Tetragonal PrTiO2S from first principles

This crystal was derived from LaTiO2S (P4/mmm; itself made from LaTiO3 by substitution) by replacing La by Pr.

Structure relaxed by PBE in the program VASP. Relaxed separately: the machine-learned potential MACE-MPA-0.

Computing times, on virtual CPUs of a shared server
Method | k-points | One run
PBE (VASP) | 10×10×8 | 4.3 min on 2 CPUs
MACE-MPA-0 | n/a | under 1 s on 1 CPU
One run is the wall time to compute the 5-atom cell from scratch, at fixed geometry with those k-points, plus any analysis of its bands, orbitals and charges, which differs between methods.

A machine-learned potential finds that this structure, once disturbed, distorts and gains at least 199 meV per atom. The last PBE run on this cell left a stress of 0.8 GPa, so it isn't at rest in the electronic state that this run found. The density of states is a broadened average over interpolated bands, and can be 20% or more from the value at the Fermi level itself. The formation energy's elemental references include the S8 molecule. PBE: Without U the 4f levels lie too near the Fermi level. Bulk PrTiO2S was computed with parallel spins. At its relaxed geometry under PBE, one antiparallel start ends about 45 meV per magnetic atom lower, so the moment, gap and stability given are not the ground state's.

Property | Method and value
Formation energy (eV/atom) | PBE gives −2.542, MACE-MPA-0 gives −2.553
Spin moment per atom (μB) | PBE gives 0.49
Volume per atom (Å³) | PBE gives 15.16, MACE-MPA-0 gives 15.11
Bulk modulus (GPa) | MACE-MPA-0 gives 143
Density of states at E_F (states/eV per atom) | PBE gives 1.08

It has no band gap in PBE, and the states at the Fermi level are mainly Pr f.

At 0 K, MACE-MPA-0 finds it unstable, with imaginary vibration at the zone centre (down to 185i cm⁻¹).

data_PrTiO2S
_symmetry_space_group_name_H-M 'P4/mmm'
_symmetry_Int_Tables_number 123
_cell_length_a 3.97
_cell_length_b 3.97
_cell_length_c 4.809
_cell_angle_alpha 90
_cell_angle_beta 90
_cell_angle_gamma 90
loop_
_atom_site_label
_atom_site_fract_x
_atom_site_fract_y
_atom_site_fract_z
O1 0 0.5 0.5
S1 0.5 0.5 0
Ti1 0.5 0.5 0.5
Pr1 0 0 0